Relaxed structures: Ta4MoSe10

One point defect at a time was put into Ta4MoSe10: Se vacancy (site 1 of 10); Ta vacancy (site 1 of 4). The perfect cell has 45 atoms. Its lattice was held, and the atoms relaxed.

A neutral Se vacancy (site 1 of 10) in Ta4MoSe10 (Cm), 45-atom cell, relaxed in r2SCAN+D3(BJ):
44
Lattice="5.1314 2.9626 0 0 5.9252 0 0 -1.9751 32.1067" pbc="T T T"
Ta 0 0 0.04
Ta 1.71 2.963 0.038
Ta 3.421 5.925 0.038
Se 0 1.976 1.704
Se 3.419 1.974 1.704
Se 1.711 4.937 1.704
Se 1.711 0.988 4.759
Se 0 3.95 4.759
Se 3.421 3.95 4.759
Ta 0 1.974 6.429
Ta 3.422 1.975 6.429
Ta 1.71 4.938 6.429
Se 1.711 0.988 8.094
Se 0 3.95 8.094
Se 3.421 3.95 8.094
Se 0 0 11.145
Se 1.711 2.963 11.145
Se 3.421 5.925 11.145
Ta 1.711 0.987 12.813
Ta 0 3.95 12.813
Ta 3.421 3.95 12.813
Se 0 0 14.479
Se 1.711 2.963 14.479
Se 3.421 5.925 14.479
Se 0 1.977 17.508
Se 3.422 1.974 17.508
Se 1.709 4.937 17.508
Mo 0 0.003 19.124
Mo 1.713 2.961 19.124
Mo 3.418 5.924 19.124
Se 0 1.984 20.737
Se 3.428 1.971 20.737
Se 1.703 4.933 20.737
Se 1.71 0.988 23.754
Se 3.421 3.951 23.754
Ta 0 1.412 25.623
Ta 2.935 2.256 25.622
Se 0.001 3.951 25.617
Ta 2.198 5.219 25.623
Se 1.711 0.988 27.491
Se 3.421 3.95 27.491
Se 0 -0.004 30.475
Se 1.707 2.964 30.475
Se 3.424 5.927 30.475

A neutral Se vacancy (site 1 of 10) in Ta4MoSe10 (Cm), 45-atom cell, relaxed in rVV10 (doubtful: it relaxed to a cell whose proportions differ from the given one's by over 8%):
44
Lattice="5.2074 3.0065 0 0 6.013 0 -0.0001 -2.0043 32.3359" pbc="T T T"
Ta 0 0 0.031
Ta 1.735 3.007 0.028
Ta 3.471 6.014 0.028
Se 0 2.007 1.726
Se 3.47 2.004 1.726
Se 1.737 5.01 1.726
Se 1.736 1.003 4.768
Se 0 4.009 4.768
Se 3.472 4.009 4.768
Ta 0 2.004 6.471
Ta 3.472 2.005 6.471
Ta 1.736 5.011 6.471
Se 1.736 1.003 8.169
Se 0 4.009 8.169
Se 3.472 4.009 8.169
Se 0.001 0 11.21
Se 1.736 3.006 11.21
Se 3.472 6.013 11.21
Ta 1.736 1.002 12.911
Ta 0.001 4.009 12.911
Ta 3.472 4.008 12.911
Se 0.001 0 14.609
Se 1.736 3.006 14.609
Se 3.472 6.013 14.609
Se 0 2.006 17.626
Se 3.474 2.003 17.626
Se 1.734 5.009 17.626
Mo 0 0.003 19.274
Mo 1.739 3.004 19.274
Mo 3.469 6.011 19.274
Se 0 2.015 20.918
Se 3.481 1.998 20.918
Se 1.726 5.005 20.918
Se 1.735 1.002 23.894
Se 3.471 4.009 23.894
Ta 2.976 2.29 25.8
Ta 5.206 4.439 25.8
Ta 2.23 5.297 25.8
Se 5.207 7.015 25.798
Se 1.735 1.002 27.704
Se 3.471 4.009 27.704
Se -0.001 -0.005 30.662
Se 1.731 3.01 30.662
Se 3.476 6.016 30.661

A neutral Ta vacancy (site 1 of 4) in Ta4MoSe10 (Cm), 45-atom cell, relaxed in r2SCAN+D3(BJ):
44
Lattice="5.1314 2.9626 0 0 5.9252 0 0 -1.9751 32.1067" pbc="T T T"
Se 0 1.979 1.602
Se 3.419 1.974 1.603
Se 1.713 4.937 1.603
Se 1.712 0.989 4.714
Se 0.001 3.949 4.714
Se 3.42 3.951 4.714
Ta 0.001 1.973 6.384
Ta 3.423 1.976 6.384
Ta 1.709 4.939 6.384
Se 1.712 0.988 8.056
Se 0.001 3.949 8.056
Se 3.421 3.951 8.056
Se 0 0 11.195
Se 1.71 2.962 11.195
Se 3.421 5.925 11.195
Ta 1.71 0.987 12.868
Ta 0 3.95 12.868
Ta 3.421 3.95 12.868
Se 0 0 14.536
Se 1.71 2.962 14.536
Se 3.421 5.925 14.536
Se 0 1.975 17.652
Se 3.421 1.975 17.652
Se 1.71 4.937 17.652
Mo 0 0 19.269
Mo 1.71 2.962 19.269
Mo 3.421 5.925 19.269
Se 0 1.975 20.884
Se 3.421 1.975 20.884
Se 1.71 4.938 20.884
Se 1.71 0.987 24.032
Se 0 3.95 24.037
Se 3.42 3.95 24.032
Ta 0 1.973 25.71
Ta 3.419 1.976 25.71
Ta 1.712 4.938 25.71
Se 1.71 0.987 27.377
Se 0 3.95 27.373
Se 3.421 3.95 27.377
Se 0 0.006 30.471
Se 1.715 2.96 30.47
Se 3.417 5.923 30.469
Ta 1.711 0.988 32.102
Ta 3.421 3.951 32.101

A neutral Ta vacancy (site 1 of 4) in Ta4MoSe10 (Cm), 45-atom cell, relaxed in rVV10 (doubtful: it relaxed to a cell whose proportions differ from the given one's by over 8%):
44
Lattice="5.2074 3.0065 0 0 6.013 0 -0.0001 -2.0043 32.3359" pbc="T T T"
Se 0.001 2.001 1.627
Se 3.477 2.007 1.626
Se 1.733 5.014 1.626
Se 1.738 1.003 4.723
Se 0.001 4.008 4.723
Se 3.471 4.01 4.723
Ta 0.001 2.003 6.427
Ta 3.474 2.006 6.427
Ta 1.735 5.012 6.427
Se 1.738 1.003 8.131
Se 0.001 4.008 8.131
Se 3.472 4.009 8.131
Se 0 0 11.258
Se 1.736 3.007 11.258
Se 3.472 6.013 11.258
Ta 1.736 1.002 12.964
Ta 0 4.009 12.964
Ta 3.472 4.009 12.964
Se 0 0 14.665
Se 1.736 3.006 14.665
Se 3.472 6.013 14.665
Se 3.471 2.004 17.765
Se 1.735 5.011 17.765
Se 5.207 5.011 17.765
Mo 1.735 3.007 19.414
Mo 5.207 3.007 19.414
Mo 3.471 6.013 19.414
Se 3.471 2.004 21.06
Se 1.735 5.011 21.061
Se 5.207 5.011 21.061
Se 1.735 1.002 24.179
Se 3.47 4.008 24.179
Se 5.206 7.015 24.183
Ta 3.469 2.005 25.891
Ta 1.736 5.011 25.891
Ta 5.206 5.009 25.891
Se 1.735 1.002 27.589
Se 3.471 4.008 27.589
Se 5.206 7.015 27.586
Se 0.001 -0.004 30.663
Se 1.734 3.007 30.663
Se 3.474 6.014 30.662
Ta 1.737 1.002 32.329
Ta 3.473 4.009 32.325
